Relaxed structures: BaLa2RuO6

One point defect at a time was put into BaLa2RuO6: La interstitial; H interstitial. The perfect cell has 40 atoms. Its lattice was held, and the atoms relaxed.

BaLa2RuO6 (R-3), spin-polarized, relaxed in HSE06:
{"group": "R-3", "cell": {"a": 6.264, "c": 14.022}, "sites": [["Ba", "3b", 0, 0, 0.5], ["La", "6c", 0, 0, 0.2183], ["O", "18f", 0.0013, 0.2623, 0.0831], ["Ru", "3a", 0, 0, 0]]}

BaLa2RuO6 (R-3), spin-polarized, relaxed in r2SCAN+D3(BJ)-ATM:
{"group": "R-3", "cell": {"a": 6.277, "c": 13.856}, "sites": [["Ba", "3b", 0, 0, 0.5], ["La", "6c", 0, 0, 0.2211], ["O", "18f", 0.0039, 0.2657, 0.0828], ["Ru", "3a", 0, 0, 0]]}

A neutral H interstitial in BaLa2RuO6 (R-3), 40-atom cell, spin-polarized, relaxed in HSE06:
41
Lattice="-6.2638 3.6164 -4.6739 6.2638 3.6164 -4.6739 0 -7.2328 -4.6739" pbc="T T T"
Ba -0.009 3.529 -11.319
La -0.005 -0.059 -11.161
O -0.823 -2.123 -10.482
O 2.331 0.381 -10.509
O -1.539 1.69 -10.538
Ru 3.161 1.788 -9.325
Ru -0.045 -3.661 -9.245
O 4.611 -3.638 -8.352
O -5.434 -2.181 -8.303
O 0.8 5.756 -8.304
O -2.357 0.35 -8.202
O 4.036 0.377 -8.173
O 1.501 1.812 -8.215
O -2.343 3.147 -8.229
O -1.623 -3.53 -7.955
O 0.858 -2.315 -8.004
La 3.133 -1.872 -7.764
La -3.169 -1.819 -7.768
La 0.016 3.602 -7.51
Ba -0.005 -0.026 -7.363
Ba -3.042 -5.425 -6.974
La -3.101 1.725 -6.307
La 3.095 1.773 -6.278
O -0.691 -5.771 -5.99
La 0.057 -3.412 -5.96
O 5.431 2.238 -6.028
O -4.629 3.501 -5.978
O 2.404 -3.355 -5.879
O -3.895 -0.452 -5.857
O 2.202 -0.474 -5.848
O -0.87 2.096 -5.787
O 1.675 3.542 -5.773
O -1.325 -1.576 -5.61
Ru 3.084 -1.894 -4.716
O 1.348 -2.135 -3.672
O -2.44 -0.377 -3.468
La -0.117 -0.37 -3.435
O 0.718 2 -3.404
H 0.133 1.826 -2.61
Ba 3.106 1.722 -2.38
Ru 0.027 -0.005 -0.159

A neutral H interstitial in BaLa2RuO6 (R-3), 40-atom cell, spin-polarized, relaxed in PBEsol:
41
Lattice="-6.2473 3.6069 -4.5994 6.2473 3.6069 -4.5994 0 -7.2138 -4.5994" pbc="T T T"
Ba 3.197 -1.813 -11.4
La -0.005 -0.041 -11.047
Ba -0.009 3.548 -11.041
O 2.286 0.379 -10.358
O -1.522 1.667 -10.362
O -0.808 -2.147 -10.235
Ru -0.06 -3.659 -9.078
O 4.583 -3.612 -8.246
O -5.436 -2.104 -8.202
O 0.806 5.705 -8.207
O 4.093 0.353 -8.063
O 1.503 1.825 -8.069
O -2.279 3.146 -8.086
O -2.354 0.356 -8.041
O -1.668 -3.597 -7.929
O 0.822 -2.368 -7.851
La 3.136 -1.864 -7.607
La -3.165 -1.805 -7.646
La 0.026 3.572 -7.397
Ba -0.002 -0.055 -7.325
La -3.09 1.727 -6.187
La 3.09 1.762 -6.215
O 5.405 2.258 -5.954
O -0.688 -5.728 -5.938
O -4.613 3.513 -5.949
O 2.418 -3.391 -5.778
O 2.161 -0.458 -5.759
O -3.884 -0.441 -5.77
La 0.099 -3.414 -5.705
O -0.823 2.07 -5.661
O -1.291 -1.559 -5.578
O 1.663 3.531 -5.594
Ru 3.062 -1.89 -4.628
Ru -3.067 -1.821 -4.592
O 1.284 -2.178 -3.621
O -2.431 -0.331 -3.431
La -0.111 -0.342 -3.429
O 0.7 2.037 -3.332
H 0.086 1.832 -2.488
Ba 3.097 1.721 -2.407
Ru 0.036 0.009 -0.181

A neutral H interstitial in BaLa2RuO6 (R-3), 40-atom cell, spin-polarized, relaxed in r2SCAN:
41
Lattice="-6.2916 3.6324 -4.6417 6.2916 3.6324 -4.6417 0 -7.2649 -4.6417" pbc="T T T"
Ba -0.006 3.567 -11.152
La -0.011 -0.048 -11.11
O -1.552 1.687 -10.461
O -0.833 -2.117 -10.367
O 2.326 0.382 -10.445
Ru -0.054 -3.689 -9.159
O 4.617 -3.66 -8.32
O -5.49 -2.132 -8.26
O 0.812 5.758 -8.275
O 1.512 1.838 -8.175
O -2.328 3.16 -8.169
O -2.367 0.366 -8.124
O 4.092 0.366 -8.14
O -1.656 -3.571 -7.927
O 0.862 -2.364 -7.92
La -3.194 -1.815 -7.783
La 3.153 -1.887 -7.714
Ba 0 -0.049 -7.389
La 0.018 3.607 -7.426
Ba -3.07 -5.449 -6.893
La 3.115 1.784 -6.252
La -3.102 1.727 -6.214
O 5.456 2.28 -6.02
O -0.716 -5.788 -5.946
O -4.619 3.552 -5.924
La 0.074 -3.449 -5.826
O 2.429 -3.409 -5.807
O -3.901 -0.463 -5.849
O 2.183 -0.468 -5.794
O -0.84 2.047 -5.72
O 1.701 3.544 -5.682
O -1.305 -1.57 -5.594
Ru 3.084 -1.903 -4.671
Ru -3.1 -1.838 -4.643
O 1.324 -2.163 -3.641
La -0.124 -0.35 -3.488
O -2.457 -0.344 -3.481
O 0.709 2.024 -3.345
H 0.102 1.831 -2.555
Ba 3.12 1.733 -2.433
Ru 0.035 0.008 -0.175

A neutral H interstitial in BaLa2RuO6 (R-3), 40-atom cell, spin-polarized, relaxed in r2SCAN+D3(BJ)-ATM:
41
Lattice="-6.2775 3.6243 -4.6185 6.2775 3.6243 -4.6185 0 -7.2486 -4.6185" pbc="T T T"
Ba 3.208 -1.813 -11.445
La -0.014 -0.043 -11.058
Ba -0.005 3.569 -11.073
O 2.313 0.386 -10.403
O -1.551 1.682 -10.403
O -0.839 -2.108 -10.3
Ru -0.059 -3.692 -9.104
O 4.603 -3.648 -8.295
O -5.502 -2.1 -8.218
O 0.812 5.737 -8.238
O -2.361 0.369 -8.07
O 4.088 0.36 -8.112
O 1.507 1.842 -8.146
O -2.314 3.146 -8.117
O -1.671 -3.581 -7.897
O 0.858 -2.372 -7.866
La -3.198 -1.811 -7.794
La 3.145 -1.885 -7.667
Ba 0.002 -0.056 -7.382
La 0.019 3.594 -7.379
La 3.113 1.782 -6.233
La -3.085 1.719 -6.145
O 5.451 2.293 -6.013
O -0.714 -5.773 -5.924
O -4.579 3.57 -5.862
La 0.077 -3.452 -5.771
O 2.431 -3.424 -5.757
O -3.893 -0.468 -5.843
O 2.167 -0.46 -5.755
O -0.817 2.006 -5.681
O -1.294 -1.561 -5.573
O 1.702 3.525 -5.634
Ru 3.072 -1.901 -4.635
Ru -3.091 -1.83 -4.636
O 1.316 -2.156 -3.614
O -2.463 -0.318 -3.488
La -0.132 -0.333 -3.516
O 0.71 2.017 -3.318
Ba 3.118 1.732 -2.458
H 0.104 1.818 -2.525
Ru 0.043 0.015 -0.18
